Relaxed structures: ZnIn2Se4

The amount of Cd in strained ZnIn2Se4 was varied, by putting it in place of one In atom (site 1 of 2) in cells of 35 and 14 atoms. In each cell the atoms and the lattice normal to the strained plane relaxed.

ZnIn2Se4 (I-4), under +0.75% of biaxial strain in the (001) plane, relaxed in optB88-vdW (Quantum ESPRESSO):
{"group": "I-4", "cell": {"a": 5.718, "c": 11.712}, "sites": [["In", "2b", 0, 0, 0.5], ["In", "2c", 0, 0.5, 0.25], ["Se", "8g", 0.2111, 0.2673, 0.8673], ["Zn", "2a", 0, 0, 0]]}

ZnIn2Se4 (I-4), under +0.75% of biaxial strain in the (001) plane, relaxed in r2SCAN (our DFT code):
{"group": "I-4", "cell": {"a": 5.718, "c": 11.698}, "sites": [["In", "2b", 0, 0, 0.5], ["In", "2c", 0, 0.5, 0.25], ["Se", "8g", 0.218, 0.261, 0.8699], ["Zn", "2a", 0, 0, 0]]}

ZnIn2Se4 (I-4), under +0.75% of biaxial strain in the (001) plane, relaxed in LDA (CP2K):
{"group": "I-4", "cell": {"a": 5.718, "c": 11.183}, "sites": [["In", "2b", 0, 0, 0.5], ["In", "2c", 0, 0.5, 0.25], ["Se", "8g", 0.2116, 0.2658, 0.8665], ["Zn", "2a", 0, 0, 0]]}

Cd substituting for In (site 1 of 2) in ZnIn2Se4 (I-4), under +0.75% of biaxial strain in the (001) plane, 10% Cd, relaxed in PBEsol (our DFT code):
{"group": "I-4", "cell": {"a": 12.786, "c": 11.342}, "sites": [["Cd", "2b", 0, 0, 0.5], ["In", "2d", 0, 0.5, 0.75], ["In", "8g", 0.0967, 0.7994, 0.2521], ["In", "8g", 0.1011, 0.2987, 0.9995], ["Se", "8g", 0.0325, 0.1479, 0.8662], ["Se", "8g", 0.049, 0.6688, 0.6331], ["Se", "8g", 0.0499, 0.6316, 0.1314], ["Se", "8g", 0.0706, 0.1528, 0.3668], ["Se", "8g", 0.232, 0.7474, 0.8666], ["Zn", "2a", 0, 0, 0], ["Zn", "8g", 0.0994, 0.2993, 0.4985]]}

Cd substituting for In (site 1 of 2) in ZnIn2Se4 (I-4), under +0.75% of biaxial strain in the (001) plane, 10% Cd, relaxed in r2SCAN (our DFT code):
{"group": "I-4", "cell": {"a": 12.786, "c": 11.652}, "sites": [["Cd", "2b", 0, 0, 0.5], ["In", "2d", 0, 0.5, 0.75], ["In", "8g", 0.0965, 0.799, 0.2517], ["In", "8g", 0.1013, 0.2987, 0.9994], ["Se", "8g", 0.0358, 0.1472, 0.8689], ["Se", "8g", 0.0483, 0.6658, 0.6307], ["Se", "8g", 0.0504, 0.6346, 0.1286], ["Se", "8g", 0.0679, 0.1539, 0.3683], ["Se", "8g", 0.2352, 0.7467, 0.8694], ["Zn", "2a", 0, 0, 0], ["Zn", "8g", 0.0992, 0.299, 0.4983]]}

Cd substituting for In (site 1 of 2) in ZnIn2Se4 (I-4), under +0.75% of biaxial strain in the (001) plane, 10% Cd, relaxed in LDA (CP2K):
{"group": "I-4", "cell": {"a": 12.786, "c": 11.115}, "sites": [["Cd", "2b", 0, 0, 0.5], ["In", "2d", 0, 0.5, 0.75], ["In", "8g", 0.0968, 0.7995, 0.2523], ["In", "8g", 0.101, 0.2986, 0.9995], ["Se", "8g", 0.0319, 0.1479, 0.8652], ["Se", "8g", 0.0492, 0.6693, 0.6339], ["Se", "8g", 0.0498, 0.6311, 0.1324], ["Se", "8g", 0.0711, 0.1528, 0.3662], ["Se", "8g", 0.2314, 0.7475, 0.8658], ["Zn", "2a", 0, 0, 0], ["Zn", "8g", 0.0994, 0.2996, 0.4985]]}

Cd substituting for In (site 1 of 2) in ZnIn2Se4 (I-4), under +0.75% of biaxial strain in the (001) plane, 25% Cd, relaxed in PBEsol (our DFT code):
14
Lattice="2.8589 -2.8589 -5.6171 2.8589 -2.8589 5.6171 -5.7179 -5.7179 0" pbc="T T T"
In 0 -5.718 -5.606
Se -1.642 -7.077 -4.11
Se 1.642 -4.359 -4.11
Se -4.19 -6.896 -1.513
Se 1.508 -6.931 -1.488
Se -1.508 -4.505 -1.488
Se 4.19 -4.539 -1.513
Zn 0 -5.718 0.038
Cd 2.859 -2.859 -0.012
Se -1.166 -7.266 1.504
Se 1.166 -4.169 1.504
In -2.844 -5.783 2.8
In 2.844 -5.653 2.8
Zn 2.859 -2.859 5.579

Cd substituting for In (site 1 of 2) in ZnIn2Se4 (I-4), under +0.75% of biaxial strain in the (001) plane, 25% Cd, relaxed in optB88-vdW (Quantum ESPRESSO):
14
Lattice="2.8589 -2.8589 -5.8088 2.8589 -2.8589 5.8088 -5.7179 -5.7179 0" pbc="T T T"
In 0 -5.718 -5.8
Se -1.646 -7.071 -4.261
Se 1.646 -4.365 -4.261
Se -4.182 -6.89 -1.571
Se 4.182 -4.545 -1.571
Se 1.516 -6.923 -1.532
Se -1.516 -4.513 -1.532
Zn 0 -5.718 0.037
Cd 2.859 -2.859 -0.006
Se -1.158 -7.267 1.559
Se 1.158 -4.168 1.559
In -2.841 -5.78 2.901
In 2.841 -5.656 2.901
Zn 2.859 -2.859 5.768

Cd substituting for In (site 1 of 2) in ZnIn2Se4 (I-4), under +0.75% of biaxial strain in the (001) plane, 25% Cd, relaxed in r2SCAN (our DFT code):
14
Lattice="2.8589 -2.8589 -5.8161 2.8589 -2.8589 5.8161 -5.7179 -5.7179 0" pbc="T T T"
In 0 -5.718 -5.805
Se -1.603 -7.109 -4.298
Se 1.603 -4.327 -4.298
Se 1.482 -6.962 -1.502
Se -4.226 -6.932 -1.544
Se -1.482 -4.474 -1.502
Se 4.226 -4.504 -1.544
Zn 0 -5.718 0.036
Cd 2.859 -2.859 -0.007
Se -1.195 -7.228 1.53
Se 1.195 -4.208 1.53
In -2.836 -5.777 2.906
In 2.836 -5.659 2.906
Zn 2.859 -2.859 5.776

Cd substituting for In (site 1 of 2) in ZnIn2Se4 (I-4), under +0.75% of biaxial strain in the (001) plane, 25% Cd, relaxed in LDA (CP2K):
14
Lattice="2.8589 -2.8589 -5.5048 2.8589 -2.8589 5.5048 -5.7179 -5.7179 0" pbc="T T T"
In 0 -5.718 -5.494
Se -1.65 -7.07 -4.017
Se 1.65 -4.366 -4.017
Se -4.187 -6.89 -1.491
Se 1.512 -6.925 -1.468
Se -1.512 -4.511 -1.468
Se 4.187 -4.546 -1.491
Zn 0 -5.718 0.037
Cd 2.859 -2.859 -0.013
Se -1.162 -7.268 1.48
Se 1.162 -4.168 1.48
In -2.846 -5.779 2.743
In 2.846 -5.657 2.743
Zn 2.859 -2.859 5.47
